Computed properties of Be4ReGa (F-43m)

The starting structure is that of Be4MnAl (F-43m), with Al replaced by Ga and Mn replaced by Re.

Structure relaxed by PBEsol in the program GPAW. Relaxed separately: the machine-learned potential MACE-MPA-0.

Computing times, on virtual CPUs of a shared server
Method | k-points | One run
PBEsol (GPAW) | 10×10×10 | 29 s on 2 CPUs
MS2 (GPAW) | 10×10×10 | 67 s on 2 CPUs
MACE-MPA-0 | n/a | under 1 s on 1 CPU
One run is the wall time to compute the 6-atom cell from scratch, at fixed geometry with those k-points, plus any analysis of its bands, orbitals and charges, which differs between methods.

The density of states is a broadened average over interpolated bands, and can be 20% or more from the value at the Fermi level itself.

The crystal is cubic (F-43m). Its primitive cell in extended XYZ format, in Å:
6
Lattice="-3.0968 3.0968 0 -3.0968 0 3.0968 0 3.0968 3.0968" pbc="T T T"
Be -5.439 5.439 5.439
Be -5.439 3.851 3.851
Be -3.851 3.851 5.439
Be -3.851 5.439 3.851
Ga -3.097 3.097 3.097
Re -1.548 1.548 1.548

Method | Formation energy (eV/atom) | Volume per atom (Å³) | Bulk modulus (GPa) | Density of states at E_F (states/eV per atom)
PBEsol | −0.047 | 9.90 | n/a | 0.54
MACE-MPA-0 | −0.075 | 9.75 | 231 | n/a

It has no band gap in PBEsol.

At 0 K, MACE-MPA-0 finds no imaginary vibration in a supercell of 48 atoms.